Crystal record: CsRbSc2C8 (P2/m)

This crystal was derived from KScC4 (C2/m; itself made from CaC2 by substitution) by replacing K by Cs, then replacing 50% of the Cs by Rb in an ordered pattern.

Structure relaxed by PBE in a DFT program. Also run on that structure: the hybrid HSEsol. Relaxed separately: the machine-learned potential PET-OMAD-S and r2SCAN+rVV10.

The formation energy's elemental references include diamond-cubic C.

Property | PBE | HSEsol | PET-OMAD-S | r2SCAN+rVV10
Band gap (eV) | 1.77 | 2.78 | n/a | 1.95
Formation energy (eV/atom) | 0.231 | n/a | 0.353 | 0.128
Volume per atom (Å³) | 18.12 | n/a | 17.12 | 17.57
Mean static permittivity | 12.1 | n/a | n/a | n/a
Bulk modulus (GPa) | 43 | n/a | 47 | 50
Harmonic-mean electron mass (m_e) | 0.799 | n/a | n/a | 0.709
Harmonic-mean hole mass (m_e) | 1.15 | n/a | n/a | 1.10
Mean electronic permittivity | 4.42 | n/a | n/a | n/a
Shear modulus (GPa) | 20 | n/a | 27 | 23

In PBE the gap is indirect; the valence edge is mainly C p; the conduction edge is mainly Sc d and C p.

At 0 K, PBE finds no imaginary vibration at the zone centre. In PBE it is unstable against its elements.

Monoclinic, P2/m (No. 10), with a = 7.954 Å, b = 3.675 Å, c = 8.061 Å, β = 112.6°
C 2m (0.639, 0, 0.289), 2n (0.353, 1/2, 0.204), 2m (0.687, 0, 0.157), 2n (0.313, 1/2, 0.341)
Rb 1a (0, 0, 0)
Cs 1f (0, 1/2, 1/2)
Sc 1g (1/2, 0, 1/2), 1e (1/2, 1/2, 0)

Computing times, on virtual CPUs of a shared Intel Xeon (Granite Rapids) server
Method | k-points | One run
PBE | 7×4×4 | 2.3 min on 1 CPU
r2SCAN+rVV10 | 7×4×4 | 2.2 min on 1 CPU
HSEsol | 4×2×2 | 5 min on 2 CPUs
PET-OMAD-S | n/a | 1 s on 1 CPU
One run is the wall time to compute the 12-atom cell from scratch, at fixed geometry with those k-points, plus any analysis of its bands, orbitals and charges, which differs between methods.